Trigonal BaLaNi2As2 from first principles

The starting structure is a calculated one from the Alexandria database (agm004744678).

The geometry is from r2SCAN (our DFT code, 500 eV cutoff) under symmetry constraints. Values from PBEsol (our DFT code) follow a separate relaxation.

Computing times, on virtual CPUs of a shared AMD EPYC server
Method | k-points | One run
r2SCAN (our DFT code) | 10×10×4 | 42 s on 1 CPU
PBEsol (our DFT code) | 10×10×4 | 25 s on 1 CPU
SCAN (VASP) | 10×10×4 | not given
mBEEF (VASP) | 10×10×4 | not given
HSE06 (our DFT code) | 8×8×3 | 46 s on 4 CPUs
One run is the wall time to compute the 6-atom cell from scratch, at fixed geometry with those k-points, plus any analysis of its bands, orbitals and charges, which differs between methods.

The properties listed below are for a state with no moment on Ni. The plasma energy is the unscreened one, from the bands' slopes on the Fermi surface, which was sampled on a fine grid of its own, and not on the k-mesh. It is not the plasmon's energy, which is shifted by transitions between bands. Among metals that have been measured, Drude fits to optical data mostly come within 10% of such values for simple and noble metals. They are up to about 40% lower for transition metals and their compounds, and lower still for strongly correlated ones. The mean over directions is a root mean square, and can be far from the value in any one direction: here the values in the basal plane and along c differ by a factor of up to 5.0. The resistivity is only the part that phonons cause in a perfect, ordered crystal, by the Boltzmann equation with harmonic phonons and no thermal expansion. In tests, half of 74 compounds measured 1.1 to 2 times r2SCAN's value, or 1.2 to 2.1 times PBEsol's, in part from their defects. A quarter measured more, carbides often several times as much, and a few about a third less than was computed. The mean over directions is the inverse of the mean conductivity, and is near a polycrystal's value.

{"space_group": "P-3m1 (No. 164)", "abc_angstrom": [4.147, 4.147, 8.959], "angles": [90, 90, 120], "sites": [["Ni", "2d", 0.3333, 0.6667, 0.2722], ["As", "2d", 0.6667, 0.3333, 0.2678], ["Ba", "1a", 0, 0, 0], ["La", "1b", 0, 0, 0.5]]}

Property | r2SCAN | PBEsol
Formation energy (eV/atom) | −1.021 | −0.928
Volume per atom (Å³) | 22.24 | 21.47
Resistivity from phonons at 300 K (mean over directions), in μΩ cm | 24.6 | 24.0
Drude plasma energy (mean over directions), in eV | 3.18 | 3.19

It has no band gap in r2SCAN. It has none in HSE06 either.

At 0 K, r2SCAN finds no imaginary vibration in a supercell of 192 atoms.